Crystal record: Au5Pd2Zn (I4/mmm)

This crystal was derived from Pt5Pd2Zn (I4/mmm) by replacing Pt by Au.

Method
r2SCAN: meta-GGA DFT (VASP), gave the structure
HSE06: hybrid DFT (VASP), at the r2SCAN geometry
PBEsol: plane-wave DFT (VASP), relaxed for itself
MACE-MPA-0: machine-learned potential, relaxed for itself

Computing times, on virtual CPUs of a shared Intel Xeon server
Method | k-points | One run
r2SCAN (VASP) | 10×10×10 | not given
r2SCAN (GPAW) | 10×10×10 | 23 min on 8 CPUs
PBEsol (VASP) | 10×10×10 | not given
HSE06 (VASP) | 8×8×8 | not given
MACE-MPA-0 | n/a | under 1 s on 1 CPU
One run is the wall time to compute the 8-atom cell from scratch, at fixed geometry with those k-points, plus any analysis of its bands, orbitals and charges, which differs between methods. HSE06 (VASP) takes its exact exchange from every second k-point along each axis.

HSE06 tends to make a metal's bands too wide and its moments too large, so a GGA is often nearer to measurement. The density of states is a broadened average over interpolated bands, and can be 20% or more from the value at the Fermi level itself.

Structure
The crystal is tetragonal (I4/mmm). Its primitive cell in POSCAR format:
Au5Pd2Zn
1.0
0 -4.1247 0
0 0 -4.1247
7.724 -2.0624 2.0624
Zn Pd Au
1 2 5
Direct
0.5 0.5 0
0.2492 0.7508 0.5017
0.7508 0.2492 0.4983
0 0 0
0.6255 0.8745 0.749
0.3745 0.1255 0.251
0.1255 0.3745 0.749
0.8745 0.6255 0.251

Stability
At 0 K, MACE-MPA-0 finds no imaginary vibration in a supercell of 32 atoms.

Properties
Method | Formation energy (eV/atom) | Volume per atom (Å³) | Bulk modulus (GPa) | Density of states at E_F (states/eV per atom)
r2SCAN | −0.139 | 16.43 | n/a | 0.34
HSE06 | n/a | n/a | n/a | 0.25
PBEsol | −0.134 | 15.94 | n/a | 0.39
MACE-MPA-0 | −0.131 | 16.89 | 134 | n/a

It has no band gap in r2SCAN, and the states at the Fermi level are mainly Pd d and Au d. It has none in HSE06 either.